Tl2MnBr4Cl2 (I4/mmm)

This crystal was derived from Tl2MnBr6 (Fm-3m) by replacing 33.3% of the Br by Cl in an ordered pattern.

The geometry is from PBEsol (VASP, 500 eV cutoff) under symmetry constraints. Single-point runs followed with G0W0@r2SCAN (VASP). Values from the machine-learned potential PET-OMat-S follow a separate relaxation.

Computing times, on virtual CPUs of a shared Intel Xeon server
Method | k-points | One run
PBEsol (VASP) | 4×4×4 | not given
r2SCAN (GPAW) | 4×4×4 | 6.2 min on 8 CPUs
HSE06 (VASP) | 3×3×3 | not given
G0W0@r2SCAN (VASP) | 2×2×2 | not given
evGW@r2SCAN (VASP) | 2×2×2 | not given
PET-OMat-S | n/a | under 1 s on 1 CPU
PBEsol+DMFT (w2dynamics) | 6×6×6 | not given
One run is the wall time to compute the 9-atom cell from scratch, at fixed geometry with those k-points, plus any analysis of its bands, orbitals and charges, which differs between methods. DMFT's k-points and times are for primitive cells, which can have fewer atoms, and one run covers its bands and all the iterations of its loop.

The G0W0@r2SCAN gap is rough, as its basis and k-mesh aren't fully converged. Spin-orbit coupling is left out of the properties listed below, though the crystal holds Tl. The formation energy's elemental references include the Br2 molecule and antiferromagnetic fcc Mn. Bulk Tl2MnBr4Cl2 was computed with parallel spins. At its relaxed geometry under PBEsol, one antiparallel start ends within 15 meV per magnetic atom, so the true order is left open.

The crystal is tetragonal (I4/mmm). Its primitive cell in fractional coordinates:
a, b, c = 6.939, 7.099, 6.939 Å; α, β, γ = 59.24°, 61.53°, 59.24°
Mn 0 0 0
Br 0.7584 0.2416 0.2416
Br 0.2416 0.7584 0.7584
Br 0.2416 0.2416 0.7584
Br 0.7584 0.7584 0.2416
Cl 0.2329 0.7671 0.2329
Cl 0.7671 0.2329 0.7671
Tl 0.25 0.25 0.25
Tl 0.75 0.75 0.75

Property | Method and value
Band gap (eV) | PBEsol gives 0.45, G0W0@r2SCAN gives 1.92
Formation energy (eV/atom) | PBEsol gives −0.900, PET-OMat-S gives −0.989
Spin moment per atom (μB) | PBEsol gives 0.33
Volume per atom (Å³) | PBEsol gives 26.83, PET-OMat-S gives 30.34

In PBEsol the valence edge is mainly Br p; the conduction edge is mainly Mn d and Br p. evGW@r2SCAN tends to overestimate gaps. The self-consistent evGW@r2SCAN in the program VASP gives a band gap of 2.48 eV. Dynamical mean-field theory (PBEsol+DMFT in w2dynamics; U = 6.8 eV and J = 0.76 eV on Mn d; a static U of 3 eV on Br p and 4 eV on Cl p) describes the paramagnet at 600 K. Such results depend on U and J, and a gap is typically 0.6 eV off. The paramagnet is an insulator, whose states are 1% Mn d just below the gap and 43% just above. It has a gap of about 0.9 eV and unscreened d moments of up to 3.3 μB.

At 0 K, PBEsol finds a vibration that is very soft or unstable.